Relaxed structures: Ta3NbV

The amount of W in Ta3NbV was varied, by putting it in place of one Ta atom (next to 2 Nb, 8 Ta and 4 V) in cells of 20 and 10 atoms. In each cell the atoms and the lattice relaxed.

Ta3NbV (C2/m), relaxed in PBEsol:
{"group": "C2/m", "cell": {"a": 13.307, "b": 4.545, "c": 5.59, "beta": 97.96}, "sites": [["Nb", "4i", 0.1997, 0, 0.1538], ["Ta", "4i", 0.0031, 0, 0.2566], ["Ta", "4i", 0.0999, 0.5, 0.9494], ["Ta", "4i", 0.1998, 0, 0.6452], ["V", "4i", 0.094, 0.5, 0.4546]]}

Ta3NbV (C2/m), relaxed in HSE06:
{"group": "C2/m", "cell": {"a": 13.409, "b": 4.56, "c": 5.651, "beta": 98.27}, "sites": [["Nb", "4i", 0.1997, 0, 0.1534], ["Ta", "4i", 0.0043, 0, 0.2598], ["Ta", "4i", 0.1004, 0.5, 0.9506], ["Ta", "4i", 0.1993, 0, 0.6428], ["V", "4i", 0.0904, 0.5, 0.4633]]}

W substituting for Ta (next to 2 Nb, 8 Ta and 4 V) in Ta3NbV (C2/m), 8.33% W, relaxed in r2SCAN:
20
Lattice="6.6735 -2.2897 0.0028 -0.7759 4.573 5.5748 -0.7714 -4.5723 5.5749" pbc="T T T"
W -0.168 0.002 1.422
Ta 3.764 -2.286 1.98
V 0.888 -2.239 2.507
V 4.993 0.02 3.047
Ta 2.188 -0.005 3.606
Ta 6.065 -2.289 4.109
Nb 3.365 -2.294 4.727
Nb 3.342 2.291 4.717
Ta 0.61 -2.272 5.276
Ta 0.602 2.272 5.288
Ta 4.544 -4.599 5.876
Ta 4.54 0.023 5.881
Nb 1.737 -4.574 6.437
Nb 1.774 0.001 6.432
Ta -0.923 0 7.011
Ta 2.96 -2.29 7.551
V 0.105 -2.337 8.085
V 4.216 -0.025 8.641
Ta 1.384 0.001 9.169
Ta 5.275 -2.29 9.763

W substituting for Ta (next to 2 Nb, 8 Ta and 4 V) in Ta3NbV (C2/m), 8.33% W, relaxed in PBEsol:
20
Lattice="6.6309 -2.2685 -0.0006 -0.7719 4.5363 5.5317 -0.7706 -4.5338 5.5298" pbc="T T T"
W -0.169 0.001 1.411
Ta 3.733 -2.267 1.959
V 0.887 -2.227 2.489
V 4.957 0.015 3.021
Ta 2.17 -0.001 3.575
Ta 6.026 -2.267 4.079
Nb 3.339 -2.27 4.684
Nb 3.322 2.271 4.68
Ta 0.602 -2.255 5.238
Ta 0.596 2.257 5.247
Ta 4.507 -4.555 5.824
Ta 4.507 0.022 5.83
Nb 1.726 -4.534 6.384
Nb 1.758 0.002 6.383
Ta -0.925 0.001 6.953
Ta 2.937 -2.269 7.488
V 0.108 -2.308 8.02
V 4.183 -0.015 8.566
Ta 1.377 0.003 9.101
Ta 5.243 -2.266 9.678

W substituting for Ta (next to 2 Nb, 8 Ta and 4 V) in Ta3NbV (C2/m), 8.33% W, relaxed in HSE06:
20
Lattice="6.5532 -2.315 0.0413 -0.7286 4.627 5.5979 -0.7254 -4.6233 5.5954" pbc="T T T"
W -0.153 0.003 1.432
Ta 3.695 -2.315 2.025
V 0.84 -2.259 2.519
V 4.965 0.033 3.082
Ta 2.201 -0.006 3.63
Ta 5.975 -2.308 4.141
Nb 3.329 -2.325 4.784
Nb 3.298 2.324 4.776
Ta 0.649 -2.293 5.276
Ta 0.636 2.297 5.306
Ta 4.487 -4.655 5.943
Ta 4.473 0.028 5.954
Nb 1.736 -4.623 6.47
Nb 1.786 0.001 6.46
Ta -0.851 0.001 7.05
Ta 2.93 -2.309 7.614
V 0.102 -2.366 8.128
V 4.24 -0.032 8.707
Ta 1.436 0.006 9.21
Ta 5.216 -2.316 9.842

W substituting for Ta (next to 2 Nb, 8 Ta and 4 V) in Ta3NbV (C2/m), 16.7% W, relaxed in r2SCAN:
10
Lattice="0 4.5613 0 -0.776 0 5.5517 6.6606 -2.2807 -0.0016" pbc="T T T"
Ta 5.318 0 0.315
Nb 2.507 0 0.861
W -0.165 0 1.419
Ta 3.756 2.281 1.96
V 0.868 2.281 2.475
V 4.975 0 3.057
Ta 2.171 0 3.593
Ta 6.045 2.281 4.128
Nb 3.342 2.281 4.698
Ta 0.606 2.281 5.245

W substituting for Ta (next to 2 Nb, 8 Ta and 4 V) in Ta3NbV (C2/m), 16.7% W, relaxed in PBEsol:
10
Lattice="0 4.5291 0 -0.7666 0 5.5022 6.6188 -2.2645 0.0039" pbc="T T T"
Ta 5.282 0 0.314
Nb 2.496 0 0.853
W -0.164 0 1.407
Ta 3.73 2.265 1.948
V 0.875 2.265 2.458
V 4.942 0 3.028
Ta 2.16 0 3.558
Ta 6.013 2.265 4.098
Nb 3.324 2.265 4.661
Ta 0.604 2.265 5.206

W substituting for Ta (next to 2 Nb, 8 Ta and 4 V) in Ta3NbV (C2/m), 16.7% W, relaxed in HSE06:
10
Lattice="0 4.6149 0 -0.7223 0 5.5816 6.5283 -2.3075 0.0443" pbc="T T T"
Ta 5.204 0 0.371
Nb 2.454 0 0.874
W -0.149 0 1.433
Ta 3.683 2.307 2.01
V 0.813 2.307 2.489
V 4.946 0 3.117
Ta 2.188 0 3.621
Ta 5.943 2.307 4.189
Nb 3.302 2.307 4.769
Ta 0.645 2.307 5.255
